Relaxed structures: CaRhZn

Films of CaRhZn with (010) faces were cut to different thicknesses. Each has the bulk's composition, and bare surfaces. Indices refer to the conventional cell of the ordered crystal (Pnma). The in-plane lattice was held at the bulk's, and all atoms relaxed.

CaRhZn (Pnma), relaxed in PBEsol:
{"group": "Pnma", "cell": {"a": 7.049, "b": 4.359, "c": 7.281}, "sites": [["Ca", "4c", 0.0069, 0.25, 0.8072], ["Rh", "4c", 0.1842, 0.75, 0.5873], ["Zn", "4c", 0.1799, 0.25, 0.4107]]}

The (010) surface of CaRhZn (Pnma), 4.4 Å film, relaxed in r2SCAN:
12
Lattice="7.3173 0 0 0 7.1262 0 0 0 15.1843" pbc="T T F"
Ca 6.152 0.131 6.331
Zn 2.331 1.044 6.3
Ca 4.824 3.694 6.331
Zn 1.327 4.607 6.3
Rh 0.48 2.367 7.195
Rh 3.178 5.93 7.195
Rh 4.139 1.196 7.989
Rh 6.837 4.759 7.989
Zn 5.99 2.52 8.885
Ca 2.493 3.432 8.853
Zn 4.986 6.083 8.885
Ca 1.166 6.995 8.853

The (010) surface of CaRhZn (Pnma), 4.4 Å film, relaxed in PBEsol:
12
Lattice="7.2827 0 0 0 7.0487 0 0 0 15.1843" pbc="T T F"
Ca 6.104 0.11 6.349
Zn 2.299 1.012 6.282
Ca 4.82 3.634 6.349
Zn 1.342 4.536 6.282
Rh 0.451 2.329 7.196
Rh 3.19 5.853 7.196
Rh 4.093 1.195 7.988
Rh 6.832 4.72 7.988
Ca 2.463 3.414 8.836
Ca 1.179 6.939 8.836
Zn 5.941 2.512 8.902
Zn 4.984 6.037 8.902

The (010) surface of CaRhZn (Pnma), 6.6 Å film, relaxed in r2SCAN:
18
Lattice="7.3173 0 0 0 7.1262 0 0 0 17.3686" pbc="T T F"
Ca 5.79 0.311 6.244
Ca 5.186 3.875 6.244
Zn 2.48 1.189 6.426
Zn 1.179 4.753 6.426
Rh 0.359 2.425 6.961
Rh 3.299 5.988 6.961
Rh 3.875 0.822 8.684
Zn 5.89 2.157 8.684
Ca 2.642 3.466 8.684
Rh 7.1 4.385 8.684
Zn 5.086 5.72 8.684
Ca 1.017 7.029 8.684
Rh 0.359 2.425 10.407
Rh 3.299 5.988 10.407
Zn 2.48 1.189 10.942
Zn 1.179 4.753 10.942
Ca 5.79 0.311 11.125
Ca 5.186 3.875 11.125

The (010) surface of CaRhZn (Pnma), 6.6 Å film, relaxed in PBEsol:
18
Lattice="7.2827 0 0 0 7.0487 0 0 0 17.3686" pbc="T T F"
Ca 5.749 0.311 6.262
Ca 5.175 3.835 6.262
Zn 2.468 1.18 6.432
Zn 1.173 4.705 6.432
Rh 0.349 2.387 6.98
Rh 3.293 5.912 6.98
Rh 3.833 0.804 8.684
Zn 5.832 2.139 8.684
Ca 2.641 3.442 8.684
Rh 7.091 4.328 8.684
Zn 5.092 5.663 8.684
Ca 1 6.966 8.684
Rh 0.349 2.387 10.389
Rh 3.293 5.912 10.389
Zn 2.468 1.18 10.937
Zn 1.173 4.705 10.937
Ca 5.749 0.311 11.106
Ca 5.175 3.835 11.106

The (010) surface of CaRhZn (Pnma), 8.7 Å film, relaxed in r2SCAN:
24
Lattice="7.3173 0 0 0 7.1262 0 0 0 19.5529" pbc="T T F"
Zn 2.533 1.343 6.404
Zn 1.126 4.906 6.404
Ca 6.065 0.056 6.525
Ca 4.911 3.619 6.525
Rh 0.405 2.57 6.706
Rh 3.254 6.133 6.706
Rh 4.228 1.291 8.402
Rh 6.748 4.854 8.402
Ca 2.201 3.433 8.737
Ca 1.458 6.996 8.737
Zn 6.62 2.247 8.831
Zn 4.356 5.81 8.831
Zn 2.962 1.316 10.722
Zn 0.697 4.879 10.722
Ca 5.86 0.131 10.816
Ca 5.116 3.694 10.816
Rh 0.57 2.272 11.151
Rh 3.089 5.836 11.151
Rh 4.064 0.993 12.847
Rh 6.912 4.556 12.847
Ca 2.406 3.508 13.028
Ca 1.252 7.071 13.028
Zn 6.191 2.22 13.149
Zn 4.785 5.783 13.149

The (010) surface of CaRhZn (Pnma), 8.7 Å film, relaxed in PBEsol:
24
Lattice="7.2827 0 0 0 7.0487 0 0 0 19.5529" pbc="T T F"
Zn 2.418 1.386 6.4
Zn 1.223 4.91 6.4
Ca 6.085 0.068 6.535
Ca 4.839 3.592 6.535
Rh 0.332 2.649 6.73
Rh 3.31 6.173 6.73
Rh 4.192 1.278 8.375
Rh 6.732 4.802 8.375
Ca 2.181 3.396 8.747
Ca 1.46 6.921 8.747
Zn 6.581 2.213 8.86
Zn 4.343 5.738 8.86
Zn 2.94 1.311 10.693
Zn 0.701 4.835 10.693
Ca 5.823 0.128 10.806
Ca 5.102 3.652 10.806
Rh 0.551 2.247 11.178
Rh 3.09 5.771 11.178
Rh 3.973 0.876 12.823
Rh 6.951 4.4 12.823
Ca 2.444 3.457 13.018
Ca 1.198 6.981 13.018
Zn 6.059 2.138 13.153
Zn 4.865 5.663 13.153
